Relaxed structures: Ti6CoIn2

In Ti6CoIn2, one In atom in 6 was replaced by Sn or Pb. All runs used one cell of 27 atoms, in which the atoms and the lattice relaxed.

Ti6CoIn2 (P-62m), relaxed in r2SCAN (VASP):
{"group": "P-62m", "cell": {"a": 7.602, "c": 3.152}, "sites": [["Co", "1a", 0, 0, 0], ["In", "2d", "1/3", "2/3", 0.5], ["Ti", "3f", 0, 0.6253, 0], ["Ti", "3g", 0, 0.2398, 0.5]]}

Ti6CoIn2 (P-62m), relaxed in PBEsol (Quantum ESPRESSO):
{"group": "P-62m", "cell": {"a": 7.537, "c": 3.115}, "sites": [["Co", "1a", 0, 0, 0], ["In", "2d", "1/3", "2/3", 0.5], ["Ti", "3f", 0, 0.6284, 0], ["Ti", "3g", 0, 0.2411, 0.5]]}

Ti6CoIn2 (P-62m), relaxed in SOGGA11 (VASP):
{"group": "P-62m", "cell": {"a": 7.753, "c": 3.22}, "sites": [["Co", "1a", 0, 0, 0], ["In", "2d", "1/3", "2/3", 0.5], ["Ti", "3f", 0, 0.628, 0], ["Ti", "3g", 0, 0.2393, 0.5]]}

Sn substituting for In in Ti6CoIn2 (P-62m), 1 in 6, relaxed in r2SCAN (VASP):
{"group": "P-6", "cell": {"a": 7.576, "c": 9.507}, "sites": [["Co", "1f", "2/3", "1/3", 0.5], ["Co", "2i", "2/3", "1/3", 0.164], ["In", "1c", "1/3", "2/3", 0], ["In", "2g", 0, 0, 0.3376], ["In", "2h", "1/3", "2/3", 0.3318], ["Sn", "1a", 0, 0, 0], ["Ti", "3j", 0.4248, 0.3331, 0], ["Ti", "3k", 0.0431, 0.3359, 0.5], ["Ti", "6l", 0.0421, 0.3307, 0.1671], ["Ti", "6l", 0.428, 0.3339, 0.3334]]}

Sn substituting for In in Ti6CoIn2 (P-62m), 1 in 6, relaxed in PBEsol (Quantum ESPRESSO):
{"group": "P-6", "cell": {"a": 7.514, "c": 9.396}, "sites": [["Co", "1f", "2/3", "1/3", 0.5], ["Co", "2i", "2/3", "1/3", 0.1641], ["In", "1c", "1/3", "2/3", 0], ["In", "2g", 0, 0, 0.3373], ["In", "2h", "1/3", "2/3", 0.3318], ["Sn", "1a", 0, 0, 0], ["Ti", "3j", 0.4238, 0.3331, 0], ["Ti", "3k", 0.0405, 0.3359, 0.5], ["Ti", "6l", 0.0394, 0.3307, 0.167], ["Ti", "6l", 0.4267, 0.3337, 0.3335]]}

Sn substituting for In in Ti6CoIn2 (P-62m), 1 in 6, relaxed in SOGGA11 (VASP):
{"group": "P-6", "cell": {"a": 7.724, "c": 9.713}, "sites": [["Co", "1f", "2/3", "1/3", 0.5], ["Co", "2i", "2/3", "1/3", 0.1638], ["In", "1c", "1/3", "2/3", 0], ["In", "2g", 0, 0, 0.338], ["In", "2h", "1/3", "2/3", 0.3316], ["Sn", "1a", 0, 0, 0], ["Ti", "3j", 0.4251, 0.3331, 0], ["Ti", "3k", 0.0404, 0.336, 0.5], ["Ti", "6l", 0.0394, 0.33, 0.167], ["Ti", "6l", 0.4287, 0.3339, 0.3332]]}

Pb substituting for In in Ti6CoIn2 (P-62m), 1 in 6, relaxed in r2SCAN (VASP):
{"group": "P-6", "cell": {"a": 7.588, "c": 9.534}, "sites": [["Co", "1f", "2/3", "1/3", 0.5], ["Co", "2i", "2/3", "1/3", 0.1697], ["In", "1c", "1/3", "2/3", 0], ["In", "2g", 0, 0, 0.3382], ["In", "2h", "1/3", "2/3", 0.3336], ["Pb", "1a", 0, 0, 0], ["Ti", "3j", 0.4313, 0.3353, 0], ["Ti", "3k", 0.0424, 0.3356, 0.5], ["Ti", "6l", 0.0417, 0.3338, 0.1699], ["Ti", "6l", 0.4267, 0.3337, 0.3344]]}

Pb substituting for In in Ti6CoIn2 (P-62m), 1 in 6, relaxed in PBEsol (Quantum ESPRESSO):
{"group": "P-6", "cell": {"a": 7.527, "c": 9.42}, "sites": [["Co", "1f", "2/3", "1/3", 0.5], ["Co", "2i", "2/3", "1/3", 0.1698], ["In", "1c", "1/3", "2/3", 0], ["In", "2g", 0, 0, 0.338], ["In", "2h", "1/3", "2/3", 0.3336], ["Pb", "1a", 0, 0, 0], ["Ti", "3j", 0.4301, 0.3351, 0], ["Ti", "3k", 0.0396, 0.3355, 0.5], ["Ti", "6l", 0.039, 0.3339, 0.17], ["Ti", "6l", 0.4254, 0.3336, 0.3345]]}

Pb substituting for In in Ti6CoIn2 (P-62m), 1 in 6, relaxed in SOGGA11 (VASP):
{"group": "P-6", "cell": {"a": 7.732, "c": 9.735}, "sites": [["Co", "1f", "2/3", "1/3", 0.5], ["Co", "2i", "2/3", "1/3", 0.1685], ["In", "1c", "1/3", "2/3", 0], ["In", "2g", 0, 0, 0.3383], ["In", "2h", "1/3", "2/3", 0.3326], ["Pb", "1a", 0, 0, 0], ["Ti", "3j", 0.4301, 0.3346, 0], ["Ti", "3k", 0.0407, 0.3361, 0.5], ["Ti", "6l", 0.0388, 0.3322, 0.169], ["Ti", "6l", 0.4276, 0.3339, 0.3345]]}
